Relaxed structures: Te

Hydrostatic pressure was applied to Te. The atoms and the lattice relaxed at each pressure.

Te (Pm-3m), unstable to distortion according to a learned potential, relaxed in PBEsol (VASP):
{"group": "Pm-3m", "cell": {"a": 3.15}, "sites": [["Te", "1a", 0, 0, 0]]}

Te (Pm-3m), unstable to distortion according to a learned potential, relaxed in PBEsol+D3(BJ) (Quantum ESPRESSO):
{"group": "Pm-3m", "cell": {"a": 3.106}, "sites": [["Te", "1a", 0, 0, 0]]}

Te (Pm-3m), unstable to distortion according to a learned potential, relaxed in vdW-DF3-opt2 (Quantum ESPRESSO):
{"group": "Pm-3m", "cell": {"a": 3.181}, "sites": [["Te", "1a", 0, 0, 0]]}

Te (Pm-3m), unstable to distortion according to a learned potential, relaxed in HSE06 (VASP):
{"group": "Pm-3m", "cell": {"a": 3.157}, "sites": [["Te", "1a", 0, 0, 0]]}

Te (started in Pm-3m), at 1.5 GPa, relaxed in PBEsol (VASP):
{"group": "Cmmm", "cell": {"a": 4.419, "b": 4.419, "c": 3.125}, "sites": [["Te", "2a", 0, 0, 0]]}

Te (started in Pm-3m), at 1.5 GPa, relaxed in PBEsol+D3(BJ) (Quantum ESPRESSO):
{"group": "Cmmm", "cell": {"a": 4.36, "b": 4.362, "c": 3.083}, "sites": [["Te", "2a", 0, 0, 0]]}

Te (started in Pm-3m), at 1.5 GPa, relaxed in vdW-DF3-opt2 (Quantum ESPRESSO):
{"group": "Cmmm", "cell": {"a": 4.458, "b": 4.46, "c": 3.153}, "sites": [["Te", "2a", 0, 0, 0]]}

Te (started in Pm-3m), at 1.5 GPa, relaxed in HSE06 (VASP):
{"group": "Cmmm", "cell": {"a": 4.428, "b": 4.429, "c": 3.133}, "sites": [["Te", "2a", 0, 0, 0]]}

Te (started in Pm-3m), at 3 GPa, relaxed in PBEsol (VASP):
{"group": "C2/m", "cell": {"a": 4.383, "b": 4.392, "c": 3.102, "beta": 90.06}, "sites": [["Te", "2a", 0, 0, 0]]}

Te (started in Pm-3m), at 3 GPa, relaxed in PBEsol+D3(BJ) (Quantum ESPRESSO):
{"group": "R-3m", "cell": {"a": 4.335, "c": 5.299}, "sites": [["Te", "3a", 0, 0, 0]]}

Te (started in Pm-3m), at 3 GPa, relaxed in vdW-DF3-opt2 (Quantum ESPRESSO):
{"group": "Cmmm", "cell": {"a": 4.422, "b": 4.428, "c": 3.129}, "sites": [["Te", "2a", 0, 0, 0]]}

Te (started in Pm-3m), at 3 GPa, relaxed in r2SCAN (VASP):
{"group": "C2/m", "cell": {"a": 4.433, "b": 4.438, "c": 3.137, "beta": 90.02}, "sites": [["Te", "2a", 0, 0, 0]]}

Te (started in Pm-3m), at 3 GPa, relaxed in HSE06 (VASP):
{"group": "C2/m", "cell": {"a": 4.394, "b": 4.402, "c": 3.11, "beta": 90.05}, "sites": [["Te", "2a", 0, 0, 0]]}

Te (started in Pm-3m), at 6 GPa, relaxed in PBEsol (VASP):
{"group": "Cmmm", "cell": {"a": 4.331, "b": 4.334, "c": 3.064}, "sites": [["Te", "2a", 0, 0, 0]]}

Te (started in Pm-3m), at 6 GPa, relaxed in PBEsol+D3(BJ) (Quantum ESPRESSO):
{"group": "Cmmm", "cell": {"a": 4.277, "b": 4.288, "c": 3.028}, "sites": [["Te", "2a", 0, 0, 0]]}

Te (started in Pm-3m), at 6 GPa, relaxed in vdW-DF3-opt2 (Quantum ESPRESSO):
{"group": "Cmmm", "cell": {"a": 4.366, "b": 4.367, "c": 3.087}, "sites": [["Te", "2a", 0, 0, 0]]}

Te (started in Pm-3m), at 6 GPa, relaxed in r2SCAN (VASP):
{"group": "Cmmm", "cell": {"a": 4.375, "b": 4.378, "c": 3.095}, "sites": [["Te", "2a", 0, 0, 0]]}

Te (started in Pm-3m), at 6 GPa, relaxed in HSE06 (VASP):
{"group": "P4/mmm", "cell": {"a": 3.066, "c": 3.085}, "sites": [["Te", "1a", 0, 0, 0]]}
